Computed properties of Rh4CoAl3 (P3m1)

The starting structure is that of Rh (P6_3/mmc), with 3/8 of the Rh replaced by Al and 1/8 of the Rh replaced by Co in one ordered arrangement.

Structure relaxed by PBEsol in the program VASP. Also run on that structure: r2SCAN (VASP). Relaxed separately: the machine-learned potential PET-OMat-S.

Computing times, on virtual CPUs of a shared server
Method | k-points | One run
PBEsol (VASP) | 17×17×3 | 3.3 min on 12 CPUs
r2SCAN (VASP) | 17×17×3 | 20 min on 16 CPUs
PET-OMat-S | n/a | under 1 s on 1 CPU
One run is the wall time to compute the 8-atom cell from scratch, at fixed geometry with those k-points, plus any analysis of its bands, orbitals and charges, which differs between methods.

The density of states is a broadened average over interpolated bands, and can be 20% or more from the value at the Fermi level itself. The spins were started parallel, and another order may lie lower.

The crystal is trigonal (P3m1). Its primitive cell in extended XYZ format, in Å:
8
Lattice="2.7692 0 0 -1.3846 2.3982 0 0 0 15.9879" pbc="T T T"
Al 1.385 0.799 1.961
Al 0 0 5.955
Al 0 1.599 12.089
Co 0 0 13.984
Rh 0 1.599 0.019
Rh 0 1.599 3.956
Rh 0 1.599 7.865
Rh 1.385 0.799 10.129

Formation energy (eV/atom): PBEsol gives −0.463, PET-OMat-S gives −0.469
Spin moment per atom (μB): PBEsol gives 0.12, r2SCAN gives 0.12
Volume per atom (Å³): PBEsol gives 13.27, PET-OMat-S gives 13.76
Bulk modulus (GPa): PET-OMat-S gives 176
Density of states at E_F (states/eV per atom): PBEsol gives 0.66, r2SCAN gives 0.54

It has no band gap in PBEsol, and the states at the Fermi level are mainly Rh d and Co d.

At 0 K, PET-OMat-S finds no imaginary vibration in a supercell of 32 atoms.